Sr2SO5 (C2/m)

This crystal was derived from Pb2SO5 (C2/m) by replacing Pb by Sr.

The geometry is from r2SCAN (VASP, 520 eV cutoff) under symmetry constraints. Single-point runs followed with the hybrid HSE06@PBE (GPAW). Values from PBEsol (VASP) follow a separate relaxation.

Computing times, on virtual CPUs of a shared Intel Xeon server
Method | k-points | One run
r2SCAN (VASP) | 5×5×4 | not given
r2SCAN (GPAW) | 5×5×4 | 38 min on 8 CPUs
PBEsol (VASP) | 5×5×4 | not given
SCAN (VASP) | 5×5×4 | not given
HSE06@PBE (GPAW) | 3×3×2 | 4.5 min on 6 CPUs
One run is the wall time to compute the 16-atom cell from scratch, at fixed geometry with those k-points, plus any analysis of its bands, orbitals and charges, which differs between methods.

A machine-learned potential finds that this structure, once disturbed, distorts and gains at least 26 meV per atom. The formation energy's elemental references include the S8 molecule.

The crystal is monoclinic (C2/m). Its primitive cell in extended XYZ format, in Å:
16
Lattice="6.6231 -2.836 0.0274 6.6231 2.836 0.0274 -2.8897 0 6.5471" pbc="T T T"
O 6.623 1.41 0.027
O 6.623 -1.41 0.027
O 1.92 0 4.281
O 8.437 0 2.32
O 3.797 1.625 1.639
O 6.56 1.625 4.963
O 0.006 0 2.825
O 10.351 0 3.777
O 3.797 -1.625 1.639
O 6.56 -1.625 4.963
S 0.447 0 4.225
S 9.909 0 2.377
Sr 4.345 0 4.895
Sr 6.012 0 1.707
Sr 8.687 0 5.851
Sr 1.67 0 0.751

At 0 K, local-orbital PBEsol in the program CP2K finds no imaginary vibration at the zone centre, though the machine-learned potential MACE-MPA-0 finds it unstable, with imaginary vibration at the zone centre (down to 69i cm⁻¹).

Property | r2SCAN | HSE06@PBE | PBEsol
Band gap (eV) | 3.50 | 4.72 | 3.04
Formation energy (eV/atom) | −2.525 | n/a | −2.408
Volume per atom (Å³) | 15.40 | n/a | 15.29
Harmonic-mean electron mass (m_e) | 0.527 | n/a | 0.507

In r2SCAN the gap is nearly direct; the valence edge is mainly O p; the conduction edge is mainly O s and Sr s.